Relaxed structures: Cs2PbSnCl6

Shear strain was applied to Cs2PbSnCl6 between [110] and [001]. The strain is the decrease of the right angle between them, in hundredths of a radian. Only the atoms relaxed in the strained cells.

Cs2PbSnCl6 (P4/mmm), +0.75% shear strain between [110] and [001], relaxed in PBE (VASP):
{"group": "C2/m", "cell": {"a": 8.03, "b": 8.03, "c": 11.376, "beta": 90.43}, "sites": [["Cl", "4e", 0.25, 0.25, 0], ["Cl", "4f", 0.25, 0.25, 0.5], ["Cl", "4i", 0.0001, 0, 0.7465], ["Cs", "4i", 0.0001, 0.5, 0.746], ["Pb", "2a", 0, 0, 0], ["Sn", "2c", 0, 0, 0.5]]}

Cs2PbSnCl6 (P4/mmm), +1.5% shear strain between [110] and [001], relaxed in PBE (VASP):
{"group": "C2/m", "cell": {"a": 8.03, "b": 8.03, "c": 11.376, "beta": 90.86}, "sites": [["Cl", "4e", 0.25, 0.25, 0], ["Cl", "4f", 0.25, 0.25, 0.5], ["Cl", "4i", 0.0003, 0, 0.7465], ["Cs", "4i", 0.0001, 0.5, 0.7461], ["Pb", "2a", 0, 0, 0], ["Sn", "2c", 0, 0, 0.5]]}

Cs2PbSnCl6 (P4/mmm), +2.25% shear strain between [110] and [001], relaxed in PBE (VASP):
{"group": "C2/m", "cell": {"a": 8.031, "b": 8.03, "c": 11.376, "beta": 91.29}, "sites": [["Cl", "4e", 0.25, 0.25, 0], ["Cl", "4f", 0.25, 0.25, 0.5], ["Cl", "4i", 0.0003, 0, 0.7465], ["Cs", "4i", 0.0001, 0.5, 0.7461], ["Pb", "2a", 0, 0, 0], ["Sn", "2c", 0, 0, 0.5]]}
